Ba2OsP2 (I4/mmm)

Ba2OsP2 was built from Ba2RuN2 (I4/mmm) by replacing Ru by Os, then replacing N by P.

PBEsol: plane-wave DFT (VASP), gave the structure
MACE-MPA-0: machine-learned potential, relaxed for itself

Computing times, on virtual CPUs of a shared AMD EPYC server
Method | k-points | One run
PBEsol (VASP) | 9×9×9 | not given
r2SCAN (GPAW) | 9×9×9 | 49 min on 8 CPUs
MACE-MPA-0 | n/a | under 1 s on 1 CPU
One run is the wall time to compute the 5-atom cell from scratch, at fixed geometry with those k-points, plus any analysis of its bands, orbitals and charges, which differs between methods.

The formation energy's elemental references include orthorhombic P. The density of states is a broadened average over interpolated bands, and can be 20% or more from the value at the Fermi level itself. The spins were started parallel, and another order may lie lower.

Property | PBEsol | MACE-MPA-0
Formation energy (eV/atom) | −0.298 | −0.376
Spin moment per atom (μB) | 0.05 | n/a
Volume per atom (Å³) | 29.16 | 31.39
Bulk modulus (GPa) | n/a | 37
Density of states at E_F (states/eV per atom) | 0.48 | n/a

It has no band gap in PBEsol, and the states at the Fermi level are mainly Os d. The hybrid HSE06 in the program VASP has no result, as it failed a test of convergence.

At 0 K, MACE-MPA-0 finds it unstable, with imaginary vibration at the zone centre (down to 44i cm⁻¹).

data_Ba2OsP2
_symmetry_space_group_name_H-M 'I4/mmm'
_symmetry_Int_Tables_number 139
_cell_length_a 4.523
_cell_length_b 4.523
_cell_length_c 14.258
_cell_angle_alpha 90
_cell_angle_beta 90
_cell_angle_gamma 90
loop_
_atom_site_label
_atom_site_fract_x
_atom_site_fract_y
_atom_site_fract_z
P1 0 0 0.1548
Os1 0 0 0
Ba1 0 0 0.3778